Relaxed structures: BaSr2Zn4

Films of BaSr2Zn4 with (100) faces were cut to different thicknesses. Each has the bulk's composition, and bare surfaces. Indices refer to the conventional cell of the ordered crystal (Immm). The in-plane lattice was held at the bulk's, and all atoms relaxed.

The (100) surface of BaSr2Zn4 (Immm), 4.4 Å film, relaxed in r2SCAN:
14
Lattice="20.4004 0 0 0 4.6054 0 0 0 15.1903" pbc="T T F"
Ba 10.2 2.303 5.587
Sr 5.901 0 6.127
Sr 14.5 0 6.127
Zn 2.615 0 7.498
Zn 17.785 0 7.498
Zn 8.785 0 7.598
Zn 11.616 0 7.598
Zn 1.416 2.303 7.592
Zn 18.985 2.303 7.592
Zn 7.585 2.303 7.692
Zn 12.816 2.303 7.692
Sr 4.3 2.303 9.064
Sr 16.101 2.303 9.064
Ba 0 0 9.603

The (100) surface of BaSr2Zn4 (Immm), 4.4 Å film, relaxed in PBEsol:
14
Lattice="20.0467 0 0 0 4.5628 0 0 0 15.1903" pbc="T T F"
Ba 10.023 2.281 5.642
Sr 5.809 0 6.16
Sr 14.238 0 6.16
Zn 2.567 0 7.462
Zn 17.48 0 7.462
Zn 8.666 0 7.637
Zn 11.381 0 7.637
Zn 1.358 2.281 7.554
Zn 18.689 2.281 7.554
Zn 7.456 2.281 7.729
Zn 12.59 2.281 7.729
Sr 4.214 2.281 9.03
Sr 15.832 2.281 9.03
Ba 0 0 9.548

The (100) surface of BaSr2Zn4 (Immm), 6.6 Å film, relaxed in r2SCAN:
21
Lattice="20.4004 0 0 0 4.6054 0 0 0 17.3807" pbc="T T F"
Zn 2.655 0 6.541
Zn 17.745 0 6.541
Zn 1.343 2.303 6.479
Zn 19.057 2.303 6.479
Sr 6.238 0 6.613
Sr 14.163 0 6.613
Ba 10.2 2.303 6.613
Ba 0 0 8.69
Zn 8.798 0 8.69
Zn 11.603 0 8.69
Sr 3.673 2.303 8.69
Zn 7.417 2.303 8.69
Zn 12.983 2.303 8.69
Sr 16.728 2.303 8.69
Zn 2.655 0 10.84
Sr 6.238 0 10.768
Sr 14.163 0 10.768
Zn 17.745 0 10.84
Ba 10.2 2.303 10.768
Zn 1.343 2.303 10.902
Zn 19.057 2.303 10.902

The (100) surface of BaSr2Zn4 (Immm), 6.6 Å film, relaxed in PBEsol:
21
Lattice="20.0467 0 0 0 4.5628 0 0 0 17.3807" pbc="T T F"
Zn 1.332 2.281 6.537
Zn 18.714 2.281 6.537
Zn 2.653 0 6.598
Sr 6.167 0 6.627
Sr 13.879 0 6.627
Zn 17.393 0 6.598
Ba 10.023 2.281 6.642
Ba 0 0 8.69
Zn 8.668 0 8.69
Zn 11.379 0 8.69
Sr 3.672 2.281 8.69
Zn 7.297 2.281 8.69
Zn 12.75 2.281 8.69
Sr 16.375 2.281 8.69
Ba 10.023 2.281 10.739
Zn 2.653 0 10.783
Sr 6.167 0 10.754
Sr 13.879 0 10.754
Zn 17.393 0 10.783
Zn 1.332 2.281 10.844
Zn 18.714 2.281 10.844

The (100) surface of BaSr2Zn4 (Immm), 8.8 Å film, relaxed in r2SCAN:
28
Lattice="20.4004 0 0 0 4.6054 0 0 0 19.571" pbc="T T F"
Ba 10.2 2.303 6.063
Sr 5.926 0 6.357
Sr 14.475 0 6.357
Zn 2.446 0 6.881
Zn 17.954 0 6.881
Zn 1.285 2.303 6.855
Zn 19.116 2.303 6.855
Zn 8.671 0 8.057
Zn 11.729 0 8.057
Zn 7.385 2.303 8.194
Zn 13.015 2.303 8.194
Sr 3.668 2.303 8.96
Sr 16.732 2.303 8.96
Ba 0 0 9.268
Ba 10.2 2.303 10.303
Sr 6.532 0 10.611
Sr 13.868 0 10.611
Zn 2.815 0 11.377
Zn 17.586 0 11.377
Zn 1.529 2.303 11.514
Zn 18.872 2.303 11.514
Zn 8.916 0 12.716
Zn 11.485 0 12.716
Zn 7.754 2.303 12.69
Zn 12.646 2.303 12.69
Sr 4.275 2.303 13.214
Sr 16.126 2.303 13.214
Ba 0 0 13.508

The (100) surface of BaSr2Zn4 (Immm), 8.8 Å film, relaxed in PBEsol:
28
Lattice="20.0467 0 0 0 4.5628 0 0 0 19.571" pbc="T T F"
Ba 10.023 2.281 6.226
Sr 5.942 0 6.493
Sr 14.105 0 6.493
Zn 2.472 0 6.845
Zn 17.574 0 6.845
Zn 1.279 2.281 6.811
Zn 18.768 2.281 6.811
Zn 8.636 0 8.247
Zn 11.41 0 8.247
Zn 7.308 2.281 8.352
Zn 12.738 2.281 8.352
Sr 3.623 2.281 8.926
Sr 16.424 2.281 8.926
Ba 0 0 9.115
Ba 10.023 2.281 10.456
Sr 6.4 0 10.645
Sr 13.646 0 10.645
Zn 2.715 0 11.219
Zn 17.332 0 11.219
Zn 1.387 2.281 11.324
Zn 18.66 2.281 11.324
Zn 7.551 2.281 12.726
Zn 12.496 2.281 12.726
Zn 8.744 0 12.76
Zn 11.302 0 12.76
Sr 4.082 2.281 13.078
Sr 15.965 2.281 13.078
Ba 0 0 13.345

The (100) surface of BaSr2Zn4 (Immm), 11.0 Å film, relaxed in r2SCAN:
35
Lattice="20.4004 0 0 0 4.6054 0 0 0 21.7614" pbc="T T F"
Zn 1.336 2.303 6.447
Ba 10.2 2.303 6.423
Zn 19.064 2.303 6.447
Zn 2.649 0 6.53
Zn 17.751 0 6.53
Sr 6.204 0 6.571
Sr 14.197 0 6.571
Zn 8.823 0 8.486
Zn 11.577 0 8.486
Zn 7.485 2.303 8.537
Zn 12.916 2.303 8.537
Ba 0 0 8.622
Sr 3.703 2.303 8.729
Sr 16.697 2.303 8.729
Zn 2.611 0 10.881
Sr 6.502 0 10.881
Sr 13.899 0 10.881
Zn 17.79 0 10.881
Zn 1.329 2.303 10.881
Ba 10.2 2.303 10.881
Zn 19.071 2.303 10.881
Sr 3.703 2.303 13.033
Sr 16.697 2.303 13.033
Ba 0 0 13.139
Zn 7.485 2.303 13.225
Zn 12.916 2.303 13.225
Zn 8.823 0 13.275
Zn 11.577 0 13.275
Zn 2.649 0 15.232
Sr 6.204 0 15.19
Sr 14.197 0 15.19
Zn 17.751 0 15.232
Zn 1.336 2.303 15.315
Ba 10.2 2.303 15.339
Zn 19.064 2.303 15.315

The (100) surface of BaSr2Zn4 (Immm), 11.0 Å film, relaxed in PBEsol:
35
Lattice="20.0467 0 0 0 4.5628 0 0 0 21.7614" pbc="T T F"
Zn 1.316 2.281 6.524
Zn 18.73 2.281 6.524
Zn 2.623 0 6.609
Sr 6.114 0 6.641
Sr 13.932 0 6.641
Zn 17.424 0 6.609
Ba 10.023 2.281 6.562
Zn 8.682 0 8.584
Zn 11.365 0 8.584
Zn 7.326 2.281 8.617
Zn 12.72 2.281 8.617
Ba 0 0 8.666
Sr 3.658 2.281 8.759
Sr 16.389 2.281 8.759
Zn 2.592 0 10.881
Sr 6.35 0 10.881
Sr 13.697 0 10.881
Zn 17.454 0 10.881
Zn 1.3 2.281 10.881
Ba 10.023 2.281 10.881
Zn 18.747 2.281 10.881
Sr 3.658 2.281 13.002
Sr 16.389 2.281 13.002
Ba 0 0 13.096
Zn 7.326 2.281 13.144
Zn 12.72 2.281 13.144
Zn 8.682 0 13.177
Zn 11.365 0 13.177
Sr 6.114 0 15.12
Sr 13.932 0 15.12
Zn 2.623 0 15.152
Zn 17.424 0 15.152
Zn 1.316 2.281 15.238
Ba 10.023 2.281 15.199
Zn 18.73 2.281 15.238
